Relaxed structures: V2MoMn

Films of V2MoMn with (110) faces were cut to different thicknesses. Each has the bulk's composition, and bare surfaces. The in-plane lattice was held at the bulk's, and all atoms relaxed.

The (110) surface of V2MoMn (Fm-3m), 4.2 Å film, relaxed in PBEsol (our DFT code):
8
Lattice="4.1605 0 0 0 5.8838 0 0 0 15.0802" pbc="T T F"
Mo 2.08 2.942 6.427
V 0 1.408 6.609
V 0 4.476 6.609
Mn 2.08 0 6.786
Mn 0 2.942 8.294
V 2.08 1.534 8.471
V 2.08 4.35 8.471
Mo 0 0 8.653

The (110) surface of V2MoMn (Fm-3m), 4.2 Å film, relaxed in r2SCAN (VASP):
8
Lattice="4.191 0 0 0 5.9269 0 0 0 15.0802" pbc="T T F"
Mo 2.095 2.963 6.405
V 0 1.408 6.598
V 0 4.519 6.598
Mn 2.095 0 6.777
Mn 0 2.963 8.303
V 2.095 1.555 8.483
V 2.095 4.371 8.483
Mo 0 0 8.675

The (110) surface of V2MoMn (Fm-3m), 6.2 Å film, spin-polarized, relaxed in PBEsol (our DFT code) (doubtful: the cells may be in different spin or electronic states, so their differences needn't come from the stated change):
12
Lattice="4.1605 0 0 0 5.8838 0 0 0 17.1605" pbc="T T F"
Mo 2.08 2.942 6.488
Mn 2.08 0 6.613
V 0 1.459 6.555
V 0 4.425 6.555
Mo 0 0 8.58
V 2.08 1.506 8.58
Mn 0 2.942 8.58
V 2.08 4.378 8.58
Mn 2.08 0 10.547
V 0 1.459 10.605
V 0 4.425 10.605
Mo 2.08 2.942 10.672

The (110) surface of V2MoMn (Fm-3m), 6.2 Å film, spin-polarized, relaxed in r2SCAN (VASP) (doubtful):
12
Lattice="4.191 0 0 0 5.9269 0 0 0 17.1605" pbc="T T F"
Mn 2.095 0 6.425
V 0 1.487 6.414
V 0 4.44 6.414
Mo 2.095 2.963 6.459
Mo 0 0 8.58
V 2.095 1.519 8.58
Mn 0 2.963 8.58
V 2.095 4.407 8.58
Mn 2.095 0 10.735
V 0 1.487 10.747
Mo 2.095 2.963 10.701
V 0 4.44 10.747

The (110) surface of V2MoMn (Fm-3m), 8.3 Å film, relaxed in PBEsol (our DFT code):
16
Lattice="4.1605 0 0 0 5.8838 0 0 0 19.2407" pbc="T T F"
Mo 2.08 2.942 6.462
V 0 1.452 6.58
V 0 4.432 6.58
Mn 2.08 0 6.678
Mn 0 2.942 8.518
Mo 0 0 8.629
V 2.08 1.475 8.556
V 2.08 4.409 8.556
Mo 2.08 2.942 10.612
Mn 2.08 0 10.723
V 0 1.467 10.684
V 0 4.417 10.684
Mn 0 2.942 12.563
V 2.08 1.49 12.661
V 2.08 4.394 12.661
Mo 0 0 12.779

The (110) surface of V2MoMn (Fm-3m), 8.3 Å film, relaxed in r2SCAN (VASP):
16
Lattice="4.191 0 0 0 5.9269 0 0 0 19.2407" pbc="T T F"
Mo 2.095 2.963 6.415
V 0 1.457 6.557
V 0 4.47 6.557
Mn 2.095 0 6.661
V 2.095 1.487 8.547
Mn 0 2.963 8.504
V 2.095 4.44 8.547
Mo 0 0 8.623
Mo 2.095 2.963 10.618
Mn 2.095 0 10.737
V 0 1.476 10.694
V 0 4.451 10.694
Mn 0 2.963 12.58
V 2.095 1.506 12.683
V 2.095 4.421 12.683
Mo 0 0 12.826

The (110) surface of V2MoMn (Fm-3m), 10.4 Å film, relaxed in PBEsol (our DFT code):
20
Lattice="4.1605 0 0 0 5.8838 0 0 0 21.321" pbc="T T F"
Mo 2.08 2.942 6.468
V 0 1.455 6.58
V 0 4.429 6.58
Mn 2.08 0 6.665
Mn 0 2.942 8.529
Mo 0 0 8.602
V 2.08 1.478 8.571
V 2.08 4.406 8.571
Mn 2.08 0 10.66
V 0 1.469 10.66
Mo 2.08 2.942 10.66
V 0 4.415 10.66
Mo 0 0 12.719
V 2.08 1.478 12.75
V 2.08 4.406 12.75
Mn 0 2.942 12.792
Mn 2.08 0 14.656
V 0 1.455 14.741
V 0 4.429 14.741
Mo 2.08 2.942 14.853

The (110) surface of V2MoMn (Fm-3m), 10.4 Å film, relaxed in r2SCAN (VASP):
20
Lattice="4.191 0 0 0 5.9269 0 0 0 21.321" pbc="T T F"
Mo 2.095 2.963 6.405
V 0 1.461 6.545
V 0 4.466 6.545
Mn 2.095 0 6.628
Mn 0 2.963 8.508
Mo 0 0 8.585
V 2.095 1.49 8.553
V 2.095 4.437 8.553
Mn 2.095 0 10.66
V 0 1.48 10.66
Mo 2.095 2.963 10.66
V 0 4.447 10.66
Mo 0 0 12.736
V 2.095 1.49 12.768
Mn 0 2.963 12.813
V 2.095 4.437 12.768
Mn 2.095 0 14.693
V 0 1.461 14.776
V 0 4.466 14.776
Mo 2.095 2.963 14.916
